Relaxed structures: Y2HfO5

In Y2HfO5, one Hf atom in 4 was replaced by Nb, In or Ta. All runs used one cell of 32 atoms, in which the atoms and the lattice relaxed.

Y2HfO5 (C2/c), relaxed in r2SCAN:
{"group": "C2/c", "cell": {"a": 11.781, "b": 5.483, "c": 7.63, "beta": 113.63}, "sites": [["Hf", "4a", 0, 0, 0], ["O", "4e", 0, 0.1773, 0.75], ["O", "8f", 0.0747, 0.3261, 0.4573], ["O", "8f", 0.174, 0.1541, 0.1461], ["Y", "8f", 0.1397, 0.4939, 0.7527]]}

Y2HfO5 (C2/c), relaxed in r2SCAN+D3(BJ):
{"group": "C2/c", "cell": {"a": 11.763, "b": 5.468, "c": 7.606, "beta": 113.72}, "sites": [["Hf", "4a", 0, 0, 0], ["O", "4e", 0, 0.1772, 0.75], ["O", "8f", 0.0752, 0.3259, 0.4579], ["O", "8f", 0.174, 0.1557, 0.1456], ["Y", "8f", 0.1401, 0.493, 0.7542]]}

Nb substituting for Hf in Y2HfO5 (C2/c), 1 in 4, spin-polarized, relaxed in r2SCAN:
{"group": "P-1", "cell": {"a": 6.49, "b": 7.996, "c": 9.401, "alpha": 109.5, "beta": 93.1, "gamma": 99.95}, "sites": [["Hf", "1h", 0.5, 0.5, 0.5], ["Hf", "2i", 0.2511, 0.2473, 0.7496], ["Nb", "1a", 0, 0, 0], ["O", "2i", 0.0351, 0.1759, 0.2246], ["O", "2i", 0.0461, 0.8956, 0.3552], ["O", "2i", 0.1385, 0.4858, 0.8414], ["O", "2i", 0.2188, 0.2111, 0.9629], ["O", "2i", 0.2316, 0.5776, 0.4345], ["O", "2i", 0.2565, 0.9171, 0.0586], ["O", "2i", 0.289, 0.2846, 0.5362], ["O", "2i", 0.3618, 0.01, 0.6597], ["O", "2i", 0.4523, 0.6022, 0.1456], ["O", "2i", 0.4732, 0.3201, 0.2781], ["Y", "2i", 0.0801, 0.7974, 0.5522], ["Y", "2i", 0.1614, 0.4367, 0.1869], ["Y", "2i", 0.3319, 0.0567, 0.3089], ["Y", "2i", 0.4184, 0.6969, 0.9455]]}

Nb substituting for Hf in Y2HfO5 (C2/c), 1 in 4, spin-polarized, relaxed in PBEsol:
{"group": "P-1", "cell": {"a": 6.462, "b": 7.955, "c": 9.361, "alpha": 109.57, "beta": 93.11, "gamma": 100.07}, "sites": [["Hf", "1h", 0.5, 0.5, 0.5], ["Hf", "2i", 0.2511, 0.2468, 0.7492], ["Nb", "1a", 0, 0, 0], ["O", "2i", 0.0355, 0.1732, 0.2246], ["O", "2i", 0.0466, 0.8969, 0.356], ["O", "2i", 0.1376, 0.4856, 0.8412], ["O", "2i", 0.2189, 0.2093, 0.9627], ["O", "2i", 0.2303, 0.5767, 0.4342], ["O", "2i", 0.2561, 0.9157, 0.0581], ["O", "2i", 0.2888, 0.2835, 0.5356], ["O", "2i", 0.3619, 0.009, 0.6598], ["O", "2i", 0.452, 0.6002, 0.1451], ["O", "2i", 0.4716, 0.3199, 0.2769], ["Y", "2i", 0.0793, 0.7974, 0.5515], ["Y", "2i", 0.1609, 0.4343, 0.1865], ["Y", "2i", 0.3317, 0.0566, 0.308], ["Y", "2i", 0.4185, 0.6958, 0.9459]]}

Nb substituting for Hf in Y2HfO5 (C2/c), 1 in 4, spin-polarized, relaxed in r2SCAN+D3(BJ):
{"group": "P-1", "cell": {"a": 6.479, "b": 7.964, "c": 9.371, "alpha": 109.4, "beta": 93.17, "gamma": 99.98}, "sites": [["Hf", "1h", 0.5, 0.5, 0.5], ["Hf", "2i", 0.251, 0.2471, 0.7494], ["Nb", "1a", 0, 0, 0], ["O", "2i", 0.035, 0.176, 0.2244], ["O", "2i", 0.0466, 0.8948, 0.3552], ["O", "2i", 0.1389, 0.486, 0.8428], ["O", "2i", 0.2188, 0.2105, 0.9627], ["O", "2i", 0.2302, 0.576, 0.4337], ["O", "2i", 0.2574, 0.9178, 0.0591], ["O", "2i", 0.2892, 0.2847, 0.5364], ["O", "2i", 0.361, 0.0093, 0.6587], ["O", "2i", 0.452, 0.6028, 0.1457], ["O", "2i", 0.4741, 0.3195, 0.2783], ["Y", "2i", 0.0793, 0.7956, 0.5522], ["Y", "2i", 0.161, 0.4371, 0.1856], ["Y", "2i", 0.3323, 0.0561, 0.3097], ["Y", "2i", 0.4188, 0.6983, 0.9455]]}

Nb substituting for Hf in Y2HfO5 (C2/c), 1 in 4, spin-polarized, relaxed in HSE06:
{"group": "P-1", "cell": {"a": 6.464, "b": 8.013, "c": 9.393, "alpha": 109.61, "beta": 92.89, "gamma": 99.78}, "sites": [["Hf", "1h", 0.5, 0.5, 0.5], ["Hf", "2i", 0.2507, 0.2476, 0.7501], ["Nb", "1a", 0, 0, 0], ["O", "2i", 0.0344, 0.1767, 0.2247], ["O", "2i", 0.0461, 0.8975, 0.355], ["O", "2i", 0.1372, 0.4856, 0.8404], ["O", "2i", 0.2195, 0.213, 0.9646], ["O", "2i", 0.2337, 0.5812, 0.4355], ["O", "2i", 0.2538, 0.9152, 0.0573], ["O", "2i", 0.2871, 0.2842, 0.5352], ["O", "2i", 0.3641, 0.0113, 0.6617], ["O", "2i", 0.4526, 0.6012, 0.1455], ["O", "2i", 0.4726, 0.3207, 0.2774], ["Y", "2i", 0.0827, 0.8017, 0.5526], ["Y", "2i", 0.1625, 0.4366, 0.1893], ["Y", "2i", 0.331, 0.0584, 0.3068], ["Y", "2i", 0.4167, 0.694, 0.9457]]}

In substituting for Hf in Y2HfO5 (C2/c), 1 in 4, spin-polarized, relaxed in r2SCAN:
{"group": "P-1", "cell": {"a": 6.529, "b": 8.015, "c": 9.402, "alpha": 109.18, "beta": 93.19, "gamma": 99.67}, "sites": [["Hf", "1h", 0.5, 0.5, 0.5], ["Hf", "2i", 0.2535, 0.2495, 0.7493], ["In", "1a", 0, 0, 0], ["O", "2i", 0.033, 0.1876, 0.2295], ["O", "2i", 0.0422, 0.8984, 0.3533], ["O", "2i", 0.141, 0.4871, 0.8416], ["O", "2i", 0.223, 0.2229, 0.9643], ["O", "2i", 0.2387, 0.5866, 0.4355], ["O", "2i", 0.2788, 0.9236, 0.0645], ["O", "2i", 0.2855, 0.2887, 0.5369], ["O", "2i", 0.3637, 0.0129, 0.6573], ["O", "2i", 0.4513, 0.6044, 0.146], ["O", "2i", 0.4708, 0.3219, 0.2795], ["Y", "2i", 0.0827, 0.8025, 0.5539], ["Y", "2i", 0.1625, 0.4416, 0.1898], ["Y", "2i", 0.3326, 0.0582, 0.3097], ["Y", "2i", 0.4212, 0.7017, 0.9457]]}

In substituting for Hf in Y2HfO5 (C2/c), 1 in 4, spin-polarized, relaxed in PBEsol:
{"group": "P-1", "cell": {"a": 6.497, "b": 7.998, "c": 9.36, "alpha": 109.32, "beta": 93.06, "gamma": 99.72}, "sites": [["Hf", "1h", 0.5, 0.5, 0.5], ["Hf", "2i", 0.2531, 0.2497, 0.7501], ["In", "1a", 0, 0, 0], ["O", "2i", 0.035, 0.1877, 0.2312], ["O", "2i", 0.0428, 0.9002, 0.3537], ["O", "2i", 0.1395, 0.4871, 0.8404], ["O", "2i", 0.2248, 0.2239, 0.965], ["O", "2i", 0.2388, 0.5872, 0.4355], ["O", "2i", 0.2778, 0.921, 0.0645], ["O", "2i", 0.2846, 0.2883, 0.5363], ["O", "2i", 0.3639, 0.0128, 0.6569], ["O", "2i", 0.4514, 0.6021, 0.1457], ["O", "2i", 0.4703, 0.3215, 0.2785], ["Y", "2i", 0.0826, 0.8037, 0.553], ["Y", "2i", 0.1627, 0.4403, 0.19], ["Y", "2i", 0.3332, 0.059, 0.3092], ["Y", "2i", 0.4203, 0.6995, 0.9461]]}

In substituting for Hf in Y2HfO5 (C2/c), 1 in 4, spin-polarized, relaxed in r2SCAN+D3(BJ):
{"group": "P-1", "cell": {"a": 6.518, "b": 7.978, "c": 9.372, "alpha": 109.03, "beta": 93.29, "gamma": 99.65}, "sites": [["Hf", "1h", 0.5, 0.5, 0.5], ["Hf", "2i", 0.2537, 0.2495, 0.749], ["In", "1a", 0, 0, 0], ["O", "2i", 0.0321, 0.188, 0.2289], ["O", "2i", 0.0425, 0.8977, 0.3531], ["O", "2i", 0.1417, 0.4876, 0.8432], ["O", "2i", 0.2226, 0.2224, 0.9643], ["O", "2i", 0.238, 0.586, 0.4347], ["O", "2i", 0.2808, 0.926, 0.0649], ["O", "2i", 0.285, 0.2889, 0.5368], ["O", "2i", 0.3634, 0.0125, 0.6562], ["O", "2i", 0.4509, 0.6054, 0.1459], ["O", "2i", 0.4716, 0.3216, 0.2798], ["Y", "2i", 0.0824, 0.8014, 0.5542], ["Y", "2i", 0.1623, 0.4423, 0.1888], ["Y", "2i", 0.3328, 0.0578, 0.3108], ["Y", "2i", 0.4218, 0.7035, 0.9454]]}

In substituting for Hf in Y2HfO5 (C2/c), 1 in 4, spin-polarized, relaxed in HSE06:
{"group": "P-1", "cell": {"a": 6.506, "b": 7.992, "c": 9.43, "alpha": 109.02, "beta": 93.16, "gamma": 99.31}, "sites": [["Hf", "1h", 0.5, 0.5, 0.5], ["Hf", "2i", 0.2557, 0.2484, 0.7449], ["In", "1a", 0, 0, 0], ["O", "2i", 0.0348, 0.1871, 0.2299], ["O", "2i", 0.0414, 0.8995, 0.3538], ["O", "2i", 0.1385, 0.4836, 0.8412], ["O", "2i", 0.2232, 0.2231, 0.9656], ["O", "2i", 0.2387, 0.5883, 0.4366], ["O", "2i", 0.276, 0.9205, 0.0611], ["O", "2i", 0.2854, 0.2867, 0.5355], ["O", "2i", 0.3665, 0.0121, 0.6615], ["O", "2i", 0.452, 0.603, 0.1463], ["O", "2i", 0.4719, 0.3241, 0.2792], ["Y", "2i", 0.0855, 0.8065, 0.5556], ["Y", "2i", 0.1638, 0.4427, 0.1947], ["Y", "2i", 0.329, 0.0598, 0.3049], ["Y", "2i", 0.4174, 0.6941, 0.9441]]}

Ta substituting for Hf in Y2HfO5 (C2/c), 1 in 4, spin-polarized, relaxed in r2SCAN:
{"group": "P-1", "cell": {"a": 6.496, "b": 7.967, "c": 9.418, "alpha": 109.58, "beta": 93.14, "gamma": 100.24}, "sites": [["Hf", "1h", 0.5, 0.5, 0.5], ["Hf", "2i", 0.2516, 0.2468, 0.7486], ["O", "2i", 0.0347, 0.1704, 0.2233], ["O", "2i", 0.0467, 0.8937, 0.3558], ["O", "2i", 0.1391, 0.4862, 0.8414], ["O", "2i", 0.2173, 0.2061, 0.9604], ["O", "2i", 0.2281, 0.5731, 0.434], ["O", "2i", 0.2588, 0.9185, 0.059], ["O", "2i", 0.2909, 0.2836, 0.5363], ["O", "2i", 0.3596, 0.0082, 0.6581], ["O", "2i", 0.4513, 0.6022, 0.1452], ["O", "2i", 0.4725, 0.3196, 0.278], ["Ta", "1a", 0, 0, 0], ["Y", "2i", 0.0771, 0.794, 0.5512], ["Y", "2i", 0.1598, 0.4344, 0.1855], ["Y", "2i", 0.3328, 0.0544, 0.309], ["Y", "2i", 0.4198, 0.699, 0.9459]]}

Ta substituting for Hf in Y2HfO5 (C2/c), 1 in 4, spin-polarized, relaxed in PBEsol:
{"group": "P-1", "cell": {"a": 6.465, "b": 7.941, "c": 9.368, "alpha": 109.62, "beta": 93.11, "gamma": 100.28}, "sites": [["Hf", "1h", 0.5, 0.5, 0.5], ["Hf", "2i", 0.2511, 0.2464, 0.7486], ["O", "2i", 0.0347, 0.1701, 0.2235], ["O", "2i", 0.0472, 0.8959, 0.3564], ["O", "2i", 0.1378, 0.4855, 0.8416], ["O", "2i", 0.2172, 0.2055, 0.9612], ["O", "2i", 0.228, 0.5738, 0.4341], ["O", "2i", 0.2574, 0.9164, 0.0581], ["O", "2i", 0.29, 0.2829, 0.5358], ["O", "2i", 0.3604, 0.0078, 0.6587], ["O", "2i", 0.4517, 0.6003, 0.1447], ["O", "2i", 0.471, 0.3196, 0.2767], ["Ta", "1a", 0, 0, 0], ["Y", "2i", 0.0774, 0.7952, 0.5509], ["Y", "2i", 0.1599, 0.4332, 0.1855], ["Y", "2i", 0.3326, 0.0552, 0.3082], ["Y", "2i", 0.4191, 0.6967, 0.946]]}

Ta substituting for Hf in Y2HfO5 (C2/c), 1 in 4, spin-polarized, relaxed in r2SCAN+D3(BJ):
{"group": "P-1", "cell": {"a": 6.483, "b": 7.935, "c": 9.389, "alpha": 109.49, "beta": 93.19, "gamma": 100.28}, "sites": [["Hf", "1h", 0.5, 0.5, 0.5], ["Hf", "2i", 0.2515, 0.2466, 0.7486], ["O", "2i", 0.0346, 0.1706, 0.2232], ["O", "2i", 0.0473, 0.8927, 0.3558], ["O", "2i", 0.1396, 0.4865, 0.8425], ["O", "2i", 0.2174, 0.206, 0.9604], ["O", "2i", 0.2264, 0.571, 0.4334], ["O", "2i", 0.2599, 0.9195, 0.0595], ["O", "2i", 0.2914, 0.2834, 0.5365], ["O", "2i", 0.3586, 0.0073, 0.6571], ["O", "2i", 0.4508, 0.6029, 0.1453], ["O", "2i", 0.4734, 0.3192, 0.2782], ["Ta", "1a", 0, 0, 0], ["Y", "2i", 0.076, 0.7919, 0.5512], ["Y", "2i", 0.1593, 0.4348, 0.1843], ["Y", "2i", 0.3333, 0.0537, 0.3098], ["Y", "2i", 0.4203, 0.7004, 0.9458]]}

Ta substituting for Hf in Y2HfO5 (C2/c), 1 in 4, spin-polarized, relaxed in HSE06:
{"group": "P-1", "cell": {"a": 6.466, "b": 7.992, "c": 9.412, "alpha": 109.72, "beta": 92.86, "gamma": 100.01}, "sites": [["Hf", "1h", 0.5, 0.5, 0.5], ["Hf", "2i", 0.2511, 0.2476, 0.7493], ["O", "2i", 0.0343, 0.1727, 0.2245], ["O", "2i", 0.0466, 0.8962, 0.3554], ["O", "2i", 0.1375, 0.4862, 0.8402], ["O", "2i", 0.2177, 0.2093, 0.9626], ["O", "2i", 0.2318, 0.5786, 0.4352], ["O", "2i", 0.2565, 0.9165, 0.0576], ["O", "2i", 0.2883, 0.2835, 0.5353], ["O", "2i", 0.363, 0.0105, 0.6607], ["O", "2i", 0.4519, 0.6009, 0.1451], ["O", "2i", 0.4719, 0.3203, 0.2771], ["Ta", "1a", 0, 0, 0], ["Y", "2i", 0.081, 0.7998, 0.5518], ["Y", "2i", 0.1612, 0.4342, 0.1886], ["Y", "2i", 0.3314, 0.0567, 0.3067], ["Y", "2i", 0.4178, 0.6952, 0.9461]]}
